Relaxed structures: ScAg2Al

In ScAg2Al, every Al atom was replaced by Mg, Cd or In. Each began in the structure of ScAg2Al, and the atoms and the lattice relaxed within its symmetry.

ScAg2Al (Fm-3m), relaxed in PBE (VASP):
{"group": "Fm-3m", "cell": {"a": 6.61}, "sites": [["Ag", "8c", 0.25, 0.25, 0.25], ["Al", "4a", 0, 0, 0], ["Sc", "4b", 0, 0, 0.5]]}

ScAg2Al (Fm-3m), relaxed in WC (Quantum ESPRESSO):
{"group": "Fm-3m", "cell": {"a": 6.519}, "sites": [["Ag", "8c", 0.25, 0.25, 0.25], ["Al", "4a", 0, 0, 0], ["Sc", "4b", 0, 0, 0.5]]}

ScAg2Al (Fm-3m), relaxed in revTPSS (VASP):
{"group": "Fm-3m", "cell": {"a": 6.526}, "sites": [["Ag", "8c", 0.25, 0.25, 0.25], ["Al", "4a", 0, 0, 0], ["Sc", "4b", 0, 0, 0.5]]}

ScAg2Mg (Fm-3m), relaxed in PBE (VASP):
{"group": "Fm-3m", "cell": {"a": 6.763}, "sites": [["Ag", "8c", 0.25, 0.25, 0.25], ["Mg", "4a", 0, 0, 0], ["Sc", "4b", 0, 0, 0.5]]}

ScAg2Mg (Fm-3m), relaxed in WC (Quantum ESPRESSO):
{"group": "Fm-3m", "cell": {"a": 6.664}, "sites": [["Ag", "8c", 0.25, 0.25, 0.25], ["Mg", "4a", 0, 0, 0], ["Sc", "4b", 0, 0, 0.5]]}

ScAg2Mg (Fm-3m), relaxed in revTPSS (VASP):
{"group": "Fm-3m", "cell": {"a": 6.676}, "sites": [["Ag", "8c", 0.25, 0.25, 0.25], ["Mg", "4a", 0, 0, 0], ["Sc", "4b", 0, 0, 0.5]]}

ScAg2Cd (Fm-3m), unstable to distortion according to a learned potential, relaxed in PBE (VASP):
{"group": "Fm-3m", "cell": {"a": 6.78}, "sites": [["Ag", "8c", 0.25, 0.25, 0.25], ["Cd", "4a", 0, 0, 0], ["Sc", "4b", 0, 0, 0.5]]}

ScAg2Cd (Fm-3m), unstable to distortion according to a learned potential, relaxed in WC (Quantum ESPRESSO):
{"group": "Fm-3m", "cell": {"a": 6.651}, "sites": [["Ag", "8c", 0.25, 0.25, 0.25], ["Cd", "4a", 0, 0, 0], ["Sc", "4b", 0, 0, 0.5]]}

ScAg2Cd (Fm-3m), unstable to distortion according to a learned potential, relaxed in revTPSS (VASP):
{"group": "Fm-3m", "cell": {"a": 6.662}, "sites": [["Ag", "8c", 0.25, 0.25, 0.25], ["Cd", "4a", 0, 0, 0], ["Sc", "4b", 0, 0, 0.5]]}

ScAg2In (Fm-3m), relaxed in WC (Quantum ESPRESSO):
{"group": "Fm-3m", "cell": {"a": 6.686}, "sites": [["Ag", "8c", 0.25, 0.25, 0.25], ["In", "4a", 0, 0, 0], ["Sc", "4b", 0, 0, 0.5]]}

ScAg2In (Fm-3m), relaxed in revTPSS (VASP):
{"group": "Fm-3m", "cell": {"a": 6.688}, "sites": [["Ag", "8c", 0.25, 0.25, 0.25], ["In", "4a", 0, 0, 0], ["Sc", "4b", 0, 0, 0.5]]}

ScAg2In (Fm-3m), held on the lattice of ScAg2Al, relaxed in PBE (VASP):
{"group": "Fm-3m", "cell": {"a": 6.61}, "sites": [["Ag", "8c", 0.25, 0.25, 0.25], ["In", "4a", 0, 0, 0], ["Sc", "4b", 0, 0, 0.5]]}

ScAg2In (Fm-3m), held on the lattice of ScAg2Al, relaxed in WC (Quantum ESPRESSO):
{"group": "Fm-3m", "cell": {"a": 6.52}, "sites": [["Ag", "8c", 0.25, 0.25, 0.25], ["In", "4a", 0, 0, 0], ["Sc", "4b", 0, 0, 0.5]]}

ScAg2In (Fm-3m), held on the lattice of ScAg2Al, relaxed in revTPSS (VASP):
{"group": "Fm-3m", "cell": {"a": 6.526}, "sites": [["Ag", "8c", 0.25, 0.25, 0.25], ["In", "4a", 0, 0, 0], ["Sc", "4b", 0, 0, 0.5]]}
